Relaxed structures: Ba2AuP

In Ba2AuP, every Ba atom was replaced by Ca or Sr. Each began in the structure of Ba2AuP, and the atoms and the lattice relaxed within its symmetry.

Ba2AuP (R3m), relaxed in optB88-vdW (SIESTA):
{"group": "R3m", "cell": {"a": 4.566, "c": 23.687}, "sites": [["Au", "3a", 0, 0, 0.57], ["Ba", "3a", 0, 0, 0.8112], ["Ba", "3a", 0, 0, 0.9981], ["P", "3a", 0, 0, 0.4055]]}

Sr2AuP (R3m), relaxed in optB88-vdW (SIESTA):
{"group": "R3m", "cell": {"a": 4.391, "c": 22.403}, "sites": [["Au", "3a", 0, 0, 0.4298], ["P", "3a", 0, 0, 0.5944], ["Sr", "3a", 0, 0, 0.1913], ["Sr", "3a", 0, 0, 0.9996]]}

Ca2AuP (R3m), held on the lattice of Ba2AuP, relaxed in r2SCAN (VASP) (doubtful: two programs disagree under PBEsol):
{"group": "R3m", "cell": {"a": 4.628, "c": 23.792}, "sites": [["Au", "3a", 0, 0, 0.5967], ["Ca", "3a", 0, 0, 0.0026], ["Ca", "3a", 0, 0, 0.7835], ["P", "3a", 0, 0, 0.4021]]}

Ca2AuP (R3m), held on the lattice of Ba2AuP, relaxed in PBEsol (Quantum ESPRESSO) (doubtful: two programs disagree under PBEsol):
{"group": "R3m", "cell": {"a": 4.56, "c": 23.283}, "sites": [["Au", "3a", 0, 0, 0.4057], ["Ca", "3a", 0, 0, 0.2138], ["Ca", "3a", 0, 0, 0.9976], ["P", "3a", 0, 0, 0.598]]}

Ca2AuP (R3m), held on the lattice of Ba2AuP, relaxed in optB88-vdW (SIESTA):
{"group": "R3m", "cell": {"a": 4.566, "c": 23.686}, "sites": [["Au", "3a", 0, 0, 0.5802], ["Ca", "3a", 0, 0, 0.0046], ["Ca", "3a", 0, 0, 0.7954], ["P", "3a", 0, 0, 0.4047]]}
